Tetragonal Cs2HgPBr6 from first principles

This crystal was modelled from Cs2AuSbI6 (P4/mmm; itself made from CsPbCl3 by substitution) by replacing Sb by P, then replacing I by Br, then replacing Au by Hg.

Our DFT code relaxed the cell in r2SCAN, with our DFT code's soft PAW datasets, plane waves to 500 eV, Gaussian smearing of 0.1 eV. A copy was also relaxed with PBEsol (our DFT code) and the machine-learned potential SevenNet-l3i5.

Computing times, on virtual CPUs of a shared Intel Xeon (Granite Rapids) server
Method | k-points | One run
r2SCAN (our DFT code) | 6×6×3 | 99 s on 1 CPU
r2SCAN (VASP) | 6×6×3 | not given
PBEsol (our DFT code) | 6×6×3 | 60 s on 1 CPU
MS2 (VASP) | 6×6×3 | not given
SevenNet-l3i5 | n/a | under 1 s on 1 CPU
One run is the wall time to compute the 10-atom cell from scratch, at fixed geometry with those k-points, plus any analysis of its bands, orbitals and charges, which differs between methods.

A machine-learned potential finds that this structure, once disturbed, distorts and gains at least 19 meV per atom. The formation energy's elemental references include the Br2 molecule and orthorhombic P. The density of states is a broadened average over interpolated bands, and can be 20% or more from the value at the Fermi level itself.

data_Cs2HgPBr6
_symmetry_space_group_name_H-M 'P4/mmm'
_symmetry_Int_Tables_number 123
_cell_length_a 5.451
_cell_length_b 5.451
_cell_length_c 11.242
_cell_angle_alpha 90
_cell_angle_beta 90
_cell_angle_gamma 90
loop_
_atom_site_label
_atom_site_fract_x
_atom_site_fract_y
_atom_site_fract_z
P1 0.5 0.5 0.5
Br1 0.5 0.5 0.2728
Br2 0 0.5 0
Br3 0 0.5 0.5
Cs1 0 0 0.2521
Hg1 0.5 0.5 0

At 0 K, SevenNet-l3i5 finds it unstable, with imaginary vibration at the zone centre (down to 221i cm⁻¹).

Property | r2SCAN | PBEsol | SevenNet-l3i5
Formation energy (eV/atom) | −1.148 | −1.070 | −0.976
Volume per atom (Å³) | 33.40 | 32.03 | 34.55
Bulk modulus (GPa) | n/a | n/a | 24
Density of states at E_F (states/eV per atom) | 0.12 | 0.12 | n/a

It has no band gap in r2SCAN, and the states at the Fermi level are mainly Hg s, Br p and P p.